Relaxed structures: Si2CGe

In Si2CGe, one Ge atom in 9 (site 2 of 3) was replaced by P or As. All runs used one cell of 36 atoms, in which the atoms and the lattice relaxed.

P substituting for Ge (site 2 of 3) in Si2CGe (P3m1), 1 in 9, relaxed in PBEsol (GPAW):
{"group": "P31m", "cell": {"a": 5.91, "c": 17.739}, "sites": [["C", "3c", 0, 0.3299, 0.7791], ["C", "3c", 0, 0.3339, 0.3121], ["C", "3c", 0, 0.6693, 0.4498], ["Ge", "1a", 0, 0, 0.1404], ["Ge", "2b", "1/3", "2/3", 0.1403], ["Ge", "2b", "1/3", "2/3", 0.6102], ["Ge", "3c", 0, 0.6663, 0.9432], ["P", "1a", 0, 0, 0.6134], ["Si", "1a", 0, 0, 0.008], ["Si", "1a", 0, 0, 0.4789], ["Si", "2b", "1/3", "2/3", 0.0083], ["Si", "2b", "1/3", "2/3", 0.4778], ["Si", "3c", 0, 0.3266, 0.6717], ["Si", "3c", 0, 0.3337, 0.2053], ["Si", "3c", 0, 0.6665, 0.8084], ["Si", "3c", 0, 0.6688, 0.3423]]}

As substituting for Ge (site 2 of 3) in Si2CGe (P3m1), 1 in 9, relaxed in PBEsol (GPAW):
{"group": "P31m", "cell": {"a": 5.921, "c": 17.805}, "sites": [["As", "1a", 0, 0, 0.6118], ["C", "3c", 0, 0.3317, 0.7809], ["C", "3c", 0, 0.3337, 0.3112], ["C", "3c", 0, 0.6679, 0.4482], ["Ge", "1a", 0, 0, 0.1406], ["Ge", "2b", "1/3", "2/3", 0.1402], ["Ge", "2b", "1/3", "2/3", 0.6099], ["Ge", "3c", 0, 0.6667, 0.9443], ["Si", "1a", 0, 0, 0.0088], ["Si", "1a", 0, 0, 0.4739], ["Si", "2b", "1/3", "2/3", 0.0087], ["Si", "2b", "1/3", "2/3", 0.4769], ["Si", "3c", 0, 0.3338, 0.2048], ["Si", "3c", 0, 0.3371, 0.6741], ["Si", "3c", 0, 0.6669, 0.8101], ["Si", "3c", 0, 0.6683, 0.341]]}
